Relaxed structures: Zn

The amount of Cd in Zn was varied, by putting it in place of one Zn atom (site 1 of 2) in cells of 27, 12 and 6 atoms. In each cell the atoms and the lattice relaxed.

Zn (R-3m), relaxed in r2SCAN (doubtful: the k-mesh, or the interpolation on it, may be too coarse):
{"group": "R-3m", "cell": {"a": 2.68, "c": 20.552}, "sites": [["Zn", "3a", 0, 0, 0], ["Zn", "6c", 0, 0, 0.2218]]}

Zn (R-3m), relaxed in HISS (doubtful: the k-mesh, or the interpolation on it, may be too coarse):
{"group": "R-3m", "cell": {"a": 2.716, "c": 20.761}, "sites": [["Zn", "3a", 0, 0, 0], ["Zn", "6c", 0, 0, 0.2219]]}

Zn (R-3m), relaxed in HSE06 (doubtful: the k-mesh, or the interpolation on it, may be too coarse):
{"group": "R-3m", "cell": {"a": 2.735, "c": 20.876}, "sites": [["Zn", "3a", 0, 0, 0], ["Zn", "6c", 0, 0, 0.2219]]}

Cd substituting for Zn (site 1 of 2) in Zn (R-3m), 3.7% Cd, relaxed in r2SCAN (doubtful: the k-mesh, or the interpolation on it, may be too coarse):
{"group": "C2/m", "cell": {"a": 13.528, "b": 7.808, "c": 9.712, "beta": 128.08}, "sites": [["Cd", "2a", 0, 0, 0], ["Zn", "4g", 0, 0.3392, 0], ["Zn", "4i", 0.0478, 0, 0.3575], ["Zn", "4i", 0.1267, 0.5, 0.6613], ["Zn", "4i", 0.1714, 0.5, 0.0102], ["Zn", "4i", 0.2007, 0.5, 0.3264], ["Zn", "8j", 0.0347, 0.3327, 0.3277], ["Zn", "8j", 0.1302, 0.168, 0.6701], ["Zn", "8j", 0.1696, 0.1693, 0.9997], ["Zn", "8j", 0.2116, 0.1664, 0.3485]]}

Cd substituting for Zn (site 1 of 2) in Zn (R-3m), 3.7% Cd, relaxed in PBEsol (doubtful: the k-mesh, or the interpolation on it, may be too coarse):
{"group": "C2/m", "cell": {"a": 13.502, "b": 7.788, "c": 9.6, "beta": 128.47}, "sites": [["Cd", "2a", 0, 0, 0], ["Zn", "4g", 0, 0.3392, 0], ["Zn", "4i", 0.0452, 0, 0.3523], ["Zn", "4i", 0.127, 0.5, 0.6619], ["Zn", "4i", 0.1694, 0.5, 0.0059], ["Zn", "4i", 0.2015, 0.5, 0.3279], ["Zn", "8j", 0.0354, 0.3329, 0.3293], ["Zn", "8j", 0.1301, 0.1675, 0.6695], ["Zn", "8j", 0.1699, 0.1694, 0.0006], ["Zn", "8j", 0.2102, 0.1669, 0.3456]]}

Cd substituting for Zn (site 1 of 2) in Zn (R-3m), 3.7% Cd, relaxed in HISS (doubtful: the k-mesh, or the interpolation on it, may be too coarse):
{"group": "C2/m", "cell": {"a": 13.693, "b": 7.904, "c": 9.803, "beta": 128.17}, "sites": [["Cd", "2a", 0, 0, 0], ["Zn", "4g", 0, 0.3391, 0], ["Zn", "4i", 0.0436, 0, 0.3488], ["Zn", "4i", 0.1276, 0.5, 0.6629], ["Zn", "4i", 0.1693, 0.5, 0.0057], ["Zn", "4i", 0.2027, 0.5, 0.3306], ["Zn", "8j", 0.0364, 0.3331, 0.3316], ["Zn", "8j", 0.1295, 0.1673, 0.6676], ["Zn", "8j", 0.1696, 0.1694, 0], ["Zn", "8j", 0.2094, 0.1671, 0.3442]]}

Cd substituting for Zn (site 1 of 2) in Zn (R-3m), 3.7% Cd, relaxed in HSE06 (doubtful: the k-mesh, or the interpolation on it, may be too coarse):
{"group": "C2/m", "cell": {"a": 13.772, "b": 7.948, "c": 9.86, "beta": 128.18}, "sites": [["Cd", "2a", 0, 0, 0], ["Zn", "4g", 0, 0.339, 0], ["Zn", "4i", 0.0441, 0, 0.3499], ["Zn", "4i", 0.1274, 0.5, 0.6626], ["Zn", "4i", 0.1694, 0.5, 0.006], ["Zn", "4i", 0.2022, 0.5, 0.3296], ["Zn", "8j", 0.0361, 0.333, 0.331], ["Zn", "8j", 0.1297, 0.1673, 0.6683], ["Zn", "8j", 0.1696, 0.1693, 0.0001], ["Zn", "8j", 0.2096, 0.167, 0.3446]]}

Cd substituting for Zn (site 1 of 2) in Zn (R-3m), 8.33% Cd, relaxed in r2SCAN (doubtful: the k-mesh, or the interpolation on it, may be too coarse):
{"group": "R-3m", "cell": {"a": 5.228, "c": 23.534}, "sites": [["Cd", "3a", 0, 0, 0], ["Zn", "6c", 0, 0, 0.2231], ["Zn", "9e", 0, 0.5, 0], ["Zn", "18h", 0.0007, 0.5003, 0.2189]]}

Cd substituting for Zn (site 1 of 2) in Zn (R-3m), 8.33% Cd, relaxed in PBEsol (doubtful: the k-mesh, or the interpolation on it, may be too coarse):
{"group": "R-3m", "cell": {"a": 5.215, "c": 23.086}, "sites": [["Cd", "3a", 0, 0, 0], ["Zn", "6c", 0, 0, 0.2231], ["Zn", "9e", 0, 0.5, 0], ["Zn", "18h", 0.0009, 0.5004, 0.2194]]}

Cd substituting for Zn (site 1 of 2) in Zn (R-3m), 8.33% Cd, relaxed in HISS (doubtful: the k-mesh, or the interpolation on it, may be too coarse):
{"group": "R-3m", "cell": {"a": 5.292, "c": 23.676}, "sites": [["Cd", "3a", 0, 0, 0], ["Zn", "6c", 0, 0, 0.222], ["Zn", "9e", 0, 0.5, 0], ["Zn", "18h", 0.0009, 0.5004, 0.2196]]}

Cd substituting for Zn (site 1 of 2) in Zn (R-3m), 8.33% Cd, relaxed in HSE06 (doubtful: the k-mesh, or the interpolation on it, may be too coarse):
{"group": "R-3m", "cell": {"a": 5.322, "c": 23.795}, "sites": [["Cd", "3a", 0, 0, 0], ["Zn", "6c", 0, 0, 0.2224], ["Zn", "9e", 0, 0.5, 0], ["Zn", "18h", 0.0008, 0.5004, 0.2196]]}

Cd substituting for Zn (site 1 of 2) in Zn (R-3m), 16.7% Cd, relaxed in r2SCAN:
6
Lattice="-1.4457 2.504 0 1.4457 2.504 0 0 -1.6693 -12.941" pbc="T T T"
Zn 0 1.669 -10.558
Zn 0 3.339 -8.523
Zn 0 1.669 -6.471
Zn 0 0 -4.418
Zn 0 1.669 -2.383
Cd 0 0 0

Cd substituting for Zn (site 1 of 2) in Zn (R-3m), 16.7% Cd, relaxed in PBEsol:
6
Lattice="-1.4368 2.4886 0 1.4368 2.4886 0 0 -1.659 -12.8847" pbc="T T T"
Zn 0 1.659 -10.519
Zn 0 3.318 -8.488
Zn 0 1.659 -6.442
Zn 0 0 -4.397
Zn 0 1.659 -2.366
Cd 0 0 0

Cd substituting for Zn (site 1 of 2) in Zn (R-3m), 16.7% Cd, relaxed in HISS:
6
Lattice="-1.4602 2.5291 0 1.4602 2.5291 0 0 -1.6861 -13.059" pbc="T T T"
Zn 0 1.686 -10.669
Zn 0 3.372 -8.612
Zn 0 1.686 -6.529
Zn 0 0 -4.447
Zn 0 1.686 -2.39
Cd 0 0 0

Cd substituting for Zn (site 1 of 2) in Zn (R-3m), 16.7% Cd, relaxed in HSE06:
6
Lattice="-1.4708 2.5475 0 1.4708 2.5475 0 0 -1.6983 -13.1173" pbc="T T T"
Zn 0 1.698 -10.716
Zn 0 3.397 -8.648
Zn 0 1.698 -6.559
Zn 0 0 -4.469
Zn 0 1.698 -2.401
Cd 0 0 0
